Relaxed structures: Al4P3As

The amount of Pb in Al4P3As was varied, by putting it in place of one Al atom (next to 2 As and 2 P) in cells of 32, 16 and 8 atoms. In each cell the atoms and the lattice relaxed.

Al4P3As (Amm2), relaxed in LDA (VASP):
{"group": "Amm2", "cell": {"a": 3.885, "b": 7.769, "c": 10.982}, "sites": [["Al", "2a", 0, 0, 0.5046], ["Al", "2a", 0, 0, 0.9996], ["Al", "4e", 0.5, 0.2451, 0.7479], ["As", "2b", 0.5, 0, 0.3746], ["P", "2b", 0.5, 0, 0.8752], ["P", "4d", 0, 0.2494, 0.125]]}

Pb substituting for Al (next to 2 As and 2 P) in Al4P3As (Amm2), 6.25% Pb, relaxed in LDA (VASP):
{"group": "Imm2", "cell": {"a": 7.834, "b": 15.598, "c": 11.071}, "sites": [["Al", "2a", 0, 0, 0.0012], ["Al", "2b", 0, 0.5, 0.0055], ["Al", "2b", 0, 0.5, 0.4941], ["Al", "4d", 0, 0.2482, 0.4928], ["Al", "4d", 0, 0.2502, 0.0014], ["Al", "8e", 0.241, 0.3739, 0.2574], ["Al", "8e", 0.2495, 0.3732, 0.747], ["As", "4d", 0, 0.1352, 0.6403], ["As", "4d", 0, 0.3734, 0.6181], ["P", "4c", 0.2178, 0.5, 0.8608], ["P", "4c", 0.249, 0, 0.8763], ["P", "4d", 0, 0.1249, 0.1256], ["P", "4d", 0, 0.3745, 0.1275], ["P", "8e", 0.249, 0.2524, 0.8764], ["Pb", "2a", 0, 0, 0.4902]]}

Pb substituting for Al (next to 2 As and 2 P) in Al4P3As (Amm2), 12.5% Pb, relaxed in LDA (VASP):
16
Lattice="-3.9303 3.9325 -5.5739 3.9303 3.9325 -5.5739 3.9303 -3.9325 -5.5739" pbc="T T T"
As 1.732 3.933 -12.69
Al 0 0 -11.132
Al 3.93 0 -11.133
Al 0 3.933 -11.013
P 3.93 1.843 -9.659
P 0 1.949 -9.729
P 0 5.916 -9.729
Al 1.963 2.044 -8.389
Al 1.963 5.821 -8.389
As 2.198 0 -7.116
P -1.964 3.933 -6.938
P 1.964 3.933 -6.938
Pb 0 0 -5.628
P 0 2.09 -4.085
Al 1.967 -1.889 -2.815
Al 1.967 1.889 -2.815

Pb substituting for Al (next to 2 As and 2 P) in Al4P3As (Amm2), 25% Pb, relaxed in LDA (VASP):
8
Lattice="3.9279 0 0 0 4.1401 5.5328 0 -4.1401 5.5328" pbc="T T T"
Al 1.964 -2.04 2.736
Al 1.964 2.04 2.736
As 1.964 0 4.034
Pb 0 0 5.837
P 0 -2.398 6.995
P 0 2.398 6.995
P 1.964 0 9.528
Al 0 0 10.935
